Computed properties of CaLaMg4Cu4 (P-1)

CaLaMg4Cu4 was modelled from CaMg2Cu2 (C2/m) by replacing 50% of the Ca by Sc in an ordered pattern, then replacing Sc by La.

PBEsol: plane-wave DFT (our DFT code), gave the structure
HSE06: hybrid DFT (our DFT code), relaxed for itself
PET-OMat-S: machine-learned potential, relaxed for itself
HSE12s: hybrid DFT (our DFT code), relaxed for itself

Computing times, on virtual CPUs of a shared AMD EPYC server
Method | k-points | One run
PBEsol (our DFT code) | 6×5×5 | 66 s on 1 CPU
r2SCAN (VASP) | 6×5×5 | not given
HSE06 (our DFT code) | 6×5×5 | 81 s on 6 CPUs
HSE12s (our DFT code) | 6×5×5 | 87 s on 6 CPUs
PET-OMat-S | n/a | under 1 s on 1 CPU
One run is the wall time to compute the 10-atom cell from scratch, at fixed geometry with those k-points, plus any analysis of its bands, orbitals and charges, which differs between methods.

HSE06 tends to make a metal's bands too wide and its moments too large, so a GGA is often nearer to measurement. HSE12s tends to make a metal's bands too wide and its moments too large, so a GGA is often nearer to measurement. HSE12s is a refit of the screened hybrid HSE06, with more exact exchange of half the range. The density of states is a broadened average over interpolated bands, and can be 20% or more from the value at the Fermi level itself.

Formation energy (eV/atom): PBEsol gives −0.104, HSE06 gives −0.132, PET-OMat-S gives −0.130
Volume per atom (Å³): PBEsol gives 20.97, HSE06 gives 22.05, PET-OMat-S gives 21.68, HSE12s gives 22.29
Bulk modulus (GPa): PET-OMat-S gives 47
Density of states at E_F (states/eV per atom): PBEsol gives 0.53, HSE06 gives 0.44, HSE12s gives 0.46

It has no band gap in PBEsol. It has none in HSE06 or HSE12s either.

At 0 K, PET-OMat-S finds no imaginary vibration in a supercell of 80 atoms.

The crystal is triclinic (P-1). Its primitive cell in extended XYZ format, in Å:
10
Lattice="5.1263 -2.0177 0.0312 -1.2968 4.0459 5.0512 -1.3031 -4.0407 5.0457" pbc="T T T"
Mg 3.012 0.015 2.166
Mg 1.698 -0.008 7.204
Mg -0.486 -2.027 7.962
Mg 0.828 -2.004 2.924
La 0 0 0
Ca -1.3 0.003 5.048
Cu 1.664 0.008 4.516
Cu 1.666 -4.041 4.492
Cu 0.862 -2.021 5.612
Cu 0.86 2.029 5.636